Computed properties of ZrTaNi4 (F-43m)

This crystal was built from ZrTaCo4 (F-43m) by replacing Co by Ni.

How was it computed?
The geometry is from PBEsol (VASP, 450 eV cutoff) under symmetry constraints. Values from the machine-learned potential PET-OMat-S, r2SCAN (VASP) and BEEF-vdW (VASP) follow a separate relaxation.

Computing times, on virtual CPUs of a shared Intel Xeon server
Method | k-points | One run
PBEsol (VASP) | 10×10×10 | not given
BEEF-vdW (VASP) | 10×10×10 | not given
r2SCAN (VASP) | 10×10×10 | not given
RPA@PBEsol (VASP) | n/a | not given
PET-OMat-S | n/a | under 1 s on 1 CPU
PBEsol+DMFT (w2dynamics) | 16×16×16 | 4.8 min on 8 CPUs
One run is the wall time to compute the 6-atom cell from scratch, at fixed geometry with those k-points, plus any analysis of its bands, orbitals and charges, which differs between methods. The RPA's time for a cell covers about twenty starts of its program, on the primitive cell and several k-meshes, which count as one run. DMFT's k-points and times are for primitive cells, which can have fewer atoms, and one run covers its bands and all the iterations of its loop.

The properties listed below are for a state with no moment on Ni. BEEF-vdW is a GGA with nonlocal correlation for dispersion forces, fitted with surface chemistry in mind. The density of states is a broadened average over interpolated bands, and can be 20% or more from the value at the Fermi level itself.

What does the calculation predict?
Property | PBEsol | PET-OMat-S | r2SCAN | BEEF-vdW
Formation energy (eV/atom) | −0.316 | −0.298 | −0.265 | −0.277
Volume per atom (Å³) | 13.00 | 13.42 | 13.20 | 13.67
Bulk modulus (GPa) | n/a | 187 | n/a | n/a
Density of states within 0.4 eV of E_F (states/eV per atom) | 1.19 | n/a | 1.14 | 1.27

It has no band gap in PBEsol, and the states at the Fermi level are mainly Ni d and Ta d. The hybrid HSE06 in the program VASP has no result, as it failed a test of convergence. Dynamical mean-field theory (PBEsol+DMFT in w2dynamics; U = 8.5 eV and J = 0.93 eV on Ni d) describes the paramagnet at 600 K. Such results depend on U and J. The paramagnet is a Fermi liquid. It has a mass enhancement of 1.2 and no large unscreened d moment.

What is known of its stability?
At 0 K, PET-OMat-S finds it unstable, with imaginary vibration in a supercell of 48 atoms (down to 26i cm⁻¹). The RPA's numerical error is about 5 meV per atom in a crystal with a clear gap and 15 in one without (40 in a magnetic metal), or at times three times that, so it doesn't resolve smaller differences. Its formation energies count from magnetic elements whose own energies can be 0.1 to 0.2 eV per atom off. In RPA@PBEsol (VASP), at the PBEsol geometry and so with some strain energy, this crystal's formation energy from the elements is −0.267 eV/atom.

Where are the atoms?
The crystal is cubic, F-43m (No. 216), with a = 6.782 Å. Its sites are Ni 16e (0.125, 0.125, 0.625); Zr 4a (0, 0, 0); Ta 4c (1/4, 1/4, 1/4).